Relaxed structures: Hf4Nb2Al3C3

One point defect at a time was put into Hf4Nb2Al3C3: Hf vacancy (site 1 of 2); Al interstitial; H interstitial. The perfect cell has 24 atoms. Its lattice was held, and the atoms relaxed.

Hf4Nb2Al3C3 (C2/c), relaxed in PBEsol:
{"group": "C2/c", "cell": {"a": 9.559, "b": 5.522, "c": 14.46, "beta": 102.73}, "sites": [["Al", "4e", 0, 0.11, 0.25], ["Al", "8f", 0.1532, 0.4301, 0.7492], ["C", "4d", 0.25, 0.25, 0.5], ["C", "8f", 0.0828, 0.2516, 0.0001], ["Hf", "8f", 0.1138, 0.0808, 0.5911], ["Hf", "8f", 0.2184, 0.0844, 0.9089], ["Nb", "8f", 0.057, 0.4157, 0.4177]]}

A neutral Hf vacancy (site 1 of 2) in Hf4Nb2Al3C3 (C2/c), 24-atom cell, relaxed in r2SCAN:
23
Lattice="4.8143 -2.7812 0.0014 4.8143 2.7812 0.0014 -3.211 0 14.1403" pbc="T T T"
Nb 4 -0.487 1.153
Hf 7.243 -0.471 1.282
Hf 0.794 -0.448 1.277
Al 4.014 -2.147 3.534
Al 2.541 0.38 3.58
Al 5.478 0.383 3.566
Hf 0.719 -0.438 5.855
Hf 7.28 -0.392 5.853
Nb 4.036 -0.551 5.974
C 2.34 -1.333 7.077
C 5.683 -1.34 7.073
C 4.009 1.282 7.089
Nb 2.395 0.474 8.168
Hf 5.63 0.479 8.412
Al 2.987 1.944 10.546
Al 3.396 -0.77 10.551
Al 0.84 0.226 10.565
Hf 5.614 0.445 12.729
Hf -0.818 0.469 12.891
Nb 2.415 0.467 13.003
C 2.383 -1.396 14.13
C 0.807 1.404 14.129
C 4.024 1.371 14.132

A neutral Hf vacancy (site 1 of 2) in Hf4Nb2Al3C3 (C2/c), 24-atom cell, relaxed in PBEsol:
23
Lattice="4.7794 -2.7609 0.0009 4.7794 2.7609 0.0009 -3.1892 0 14.1041" pbc="T T T"
Nb 3.969 -0.481 1.151
Hf 7.187 -0.468 1.274
Hf 0.789 -0.446 1.27
Al 3.984 -2.147 3.53
Al 2.514 0.386 3.573
Al 5.446 0.388 3.558
Hf 0.718 -0.435 5.844
Hf 7.225 -0.396 5.84
Nb 4.004 -0.541 5.961
C 2.336 -1.329 7.066
C 5.631 -1.336 7.062
C 3.977 1.281 7.073
Nb 2.376 0.471 8.151
Hf 5.589 0.474 8.38
Al 3.48 -0.704 10.514
Al 0.833 0.101 10.533
Al 2.86 1.993 10.511
Hf 5.571 0.444 12.713
Hf -0.814 0.466 12.851
Nb 2.397 0.464 12.962
C 2.363 -1.382 14.092
C 0.801 1.388 14.09
C 3.992 1.363 14.092

A neutral Al interstitial in Hf4Nb2Al3C3 (C2/c), 24-atom cell, relaxed in r2SCAN:
25
Lattice="4.8143 -2.7812 0.0014 4.8143 2.7812 0.0014 -3.211 0 14.1403" pbc="T T T"
C 5.599 -1.372 0.008
C 4.001 1.397 0.048
C 7.201 1.398 0.003
Nb 3.99 -0.466 1.158
Hf 0.797 -0.444 1.296
Hf 7.201 -0.449 1.303
Al 4.002 -2.125 3.491
Al 2.543 0.379 3.496
Al 5.444 0.387 3.485
Hf 0.785 -0.467 5.684
Hf 7.214 -0.445 5.682
Nb 3.989 -0.451 5.818
C 5.604 -1.385 6.935
C 2.394 -1.373 6.976
C 3.989 1.394 6.976
Hf 5.608 0.43 8.246
Hf -0.779 0.485 8.243
Nb 2.346 0.498 8.208
Al 0.982 -1.014 10.568
Al 3.532 -0.2 10.553
Al 0.808 1.385 10.56
Al 2.974 2.419 10.564
Hf 5.596 0.413 12.879
Hf -0.794 0.513 12.876
Nb 2.374 0.504 12.915

A neutral Al interstitial in Hf4Nb2Al3C3 (C2/c), 24-atom cell, relaxed in PBEsol:
25
Lattice="4.7794 -2.7609 0.0009 4.7794 2.7609 0.0009 -3.1892 0 14.1041" pbc="T T T"
C 5.561 -1.359 0.007
C 3.979 1.382 0.048
C 7.152 1.386 0.002
Nb 3.963 -0.466 1.159
Hf 0.794 -0.441 1.29
Hf 7.154 -0.448 1.295
Al 3.978 -2.126 3.481
Al 2.516 0.381 3.488
Al 5.418 0.39 3.474
Hf 0.78 -0.466 5.672
Hf 7.164 -0.441 5.67
Nb 3.965 -0.451 5.8
C 5.568 -1.377 6.916
C 2.38 -1.361 6.958
C 3.959 1.38 6.957
Hf 5.572 0.427 8.218
Hf -0.771 0.478 8.216
Nb 2.332 0.493 8.175
Al 0.937 -1.014 10.541
Al 3.486 -0.19 10.525
Al 0.796 1.378 10.533
Al 2.94 2.435 10.535
Hf -0.786 0.504 12.849
Hf 5.56 0.411 12.852
Nb 2.358 0.497 12.892

A neutral H interstitial in Hf4Nb2Al3C3 (C2/c), 24-atom cell, relaxed in r2SCAN:
25
Lattice="4.8143 -2.7812 0.0014 4.8143 2.7812 0.0014 -3.211 0 14.1403" pbc="T T T"
Nb 3.932 -0.505 1.155
Hf 0.746 -0.494 1.282
Hf 7.163 -0.518 1.284
Al 3.945 -2.194 3.535
Al 2.485 0.339 3.544
Al 5.414 0.337 3.53
Hf 0.724 -0.507 5.789
Hf 7.164 -0.496 5.791
Nb 3.955 -0.519 5.918
C 2.36 -1.434 7.074
C 0.726 1.337 7.075
C 3.942 1.357 7.078
Nb 2.332 0.428 8.257
Hf 5.562 0.428 8.333
Hf -0.867 0.409 8.456
Al 1.086 -0.627 10.615
Al 3.879 -0.145 10.599
H -0.884 0.412 10.606
Al 2.069 2.036 10.606
Hf -0.877 0.426 12.754
Hf 5.552 0.409 12.882
Nb 2.354 0.426 12.955
C 2.352 -1.433 14.137
C 0.727 1.334 14.137
C 3.944 1.363 14.138

A neutral H interstitial in Hf4Nb2Al3C3 (C2/c), 24-atom cell, relaxed in PBEsol:
25
Lattice="4.7794 -2.7609 0.0009 4.7794 2.7609 0.0009 -3.1892 0 14.1041" pbc="T T T"
Nb 3.904 -0.503 1.152
Hf 0.738 -0.491 1.275
Hf 7.112 -0.513 1.276
Al 3.917 -2.192 3.526
Al 2.456 0.343 3.536
Al 5.384 0.341 3.519
Hf 0.719 -0.505 5.777
Hf 7.109 -0.492 5.779
Nb 3.927 -0.514 5.901
C 2.343 -1.42 7.057
C 0.721 1.328 7.059
C 3.911 1.343 7.06
Nb 2.314 0.425 8.233
Hf 5.522 0.425 8.312
Hf -0.861 0.407 8.418
Al 1.052 -0.61 10.588
Al 3.851 -0.171 10.571
H -0.874 0.411 10.579
Al 2.073 2.035 10.579
Hf -0.872 0.423 12.738
Hf 5.51 0.406 12.848
Nb 2.336 0.423 12.924
C 2.331 -1.42 14.099
C 0.722 1.321 14.099
C 3.914 1.352 14.1
